Relaxed structures: In5Sb4Bi

In In5Sb4Bi, every In atom was replaced by Al, Ga or Tl. Each began in the structure of In5Sb4Bi, and the atoms and the lattice relaxed within its symmetry.

Al5Sb4Bi (R3m), relaxed in PBEsol (VASP):
{"group": "R3m", "cell": {"a": 4.387, "c": 53.706}, "sites": [["Al", "3a", 0, 0, 0], ["Al", "3a", 0, 0, 0.2012], ["Al", "3a", 0, 0, 0.3994], ["Al", "3a", 0, 0, 0.6006], ["Al", "3a", 0, 0, 0.7988], ["Bi", "3a", 0, 0, 0.1502], ["Sb", "3a", 0, 0, 0.3497], ["Sb", "3a", 0, 0, 0.5508], ["Sb", "3a", 0, 0, 0.7491], ["Sb", "3a", 0, 0, 0.9502]]}

Al5Sb4Bi (R3m), relaxed in LDA (CP2K):
{"group": "R3m", "cell": {"a": 4.337, "c": 53.096}, "sites": [["Al", "3a", 0, 0, 0.2011], ["Al", "3a", 0, 0, 0.3994], ["Al", "3a", 0, 0, 0.6005], ["Al", "3a", 0, 0, 0.7989], ["Al", "3a", 0, 0, 0], ["Bi", "3a", 0, 0, 0.8499], ["Sb", "3a", 0, 0, 0.0498], ["Sb", "3a", 0, 0, 0.2508], ["Sb", "3a", 0, 0, 0.4493], ["Sb", "3a", 0, 0, 0.6503]]}

Ga5Sb4Bi (Cm), relaxed in LDA (CP2K):
{"group": "Cm", "cell": {"a": 7.467, "b": 4.328, "c": 17.745, "beta": 98.03}, "sites": [["Bi", "2a", 0.3495, 0.5, 0.5496], ["Ga", "2a", 0.0001, 0, 0.9999], ["Ga", "2a", 0.1009, 0.5, 0.8019], ["Ga", "2a", 0.2024, 0, 0.6039], ["Ga", "2a", 0.299, 0.5, 0.3961], ["Ga", "2a", 0.3995, 0, 0.198], ["Sb", "2a", 0.0495, 0, 0.1492], ["Sb", "2a", 0.1499, 0.5, 0.9511], ["Sb", "2a", 0.2505, 0, 0.7529], ["Sb", "2a", 0.4488, 0, 0.3473]]}

Tl5Sb4Bi (Cm), relaxed in LDA (CP2K):
{"group": "Cm", "cell": {"a": 8.18, "b": 4.706, "c": 19.135, "beta": 97.84}, "sites": [["Bi", "2a", 0.1496, 0, 0.4502], ["Sb", "2a", 0.0503, 0.5, 0.6516], ["Sb", "2a", 0.2477, 0.5, 0.2461], ["Sb", "2a", 0.3485, 0, 0.0479], ["Sb", "2a", 0.4492, 0.5, 0.8498], ["Tl", "2a", 0.0007, 0, 0.0009], ["Tl", "2a", 0.1015, 0.5, 0.8029], ["Tl", "2a", 0.2027, 0, 0.605], ["Tl", "2a", 0.2999, 0.5, 0.3967], ["Tl", "2a", 0.3999, 0, 0.1989]]}

Tl5Sb4Bi (Cm), held on the lattice of In5Sb4Bi, relaxed in PBEsol (VASP):
{"group": "Cm", "cell": {"a": 8.03, "b": 4.654, "c": 19.112, "beta": 98.02}, "sites": [["Bi", "2a", 0.3494, 0.5, 0.5481], ["Sb", "2a", 0.0504, 0, 0.1495], ["Sb", "2a", 0.1501, 0.5, 0.952], ["Sb", "2a", 0.251, 0, 0.754], ["Sb", "2a", 0.4488, 0, 0.347], ["Tl", "2a", 0.1007, 0.5, 0.8025], ["Tl", "2a", 0.2024, 0, 0.6053], ["Tl", "2a", 0.2981, 0.5, 0.3946], ["Tl", "2a", 0.3997, 0, 0.1971], ["Tl", "2a", 0.4995, 0.5, 0.9998]]}

Tl5Sb4Bi (Cm), held on the lattice of In5Sb4Bi, relaxed in LDA (CP2K):
{"group": "Cm", "cell": {"a": 7.955, "b": 4.607, "c": 18.926, "beta": 98.05}, "sites": [["Bi", "2a", 0.3496, 0.5, 0.5486], ["Sb", "2a", 0.0502, 0, 0.1496], ["Sb", "2a", 0.1502, 0.5, 0.9518], ["Sb", "2a", 0.251, 0, 0.7532], ["Sb", "2a", 0.4488, 0, 0.3472], ["Tl", "2a", 0.1008, 0.5, 0.8024], ["Tl", "2a", 0.2017, 0, 0.6043], ["Tl", "2a", 0.2983, 0.5, 0.3954], ["Tl", "2a", 0.3996, 0, 0.1974], ["Tl", "2a", 0.4998, 0.5, 0]]}
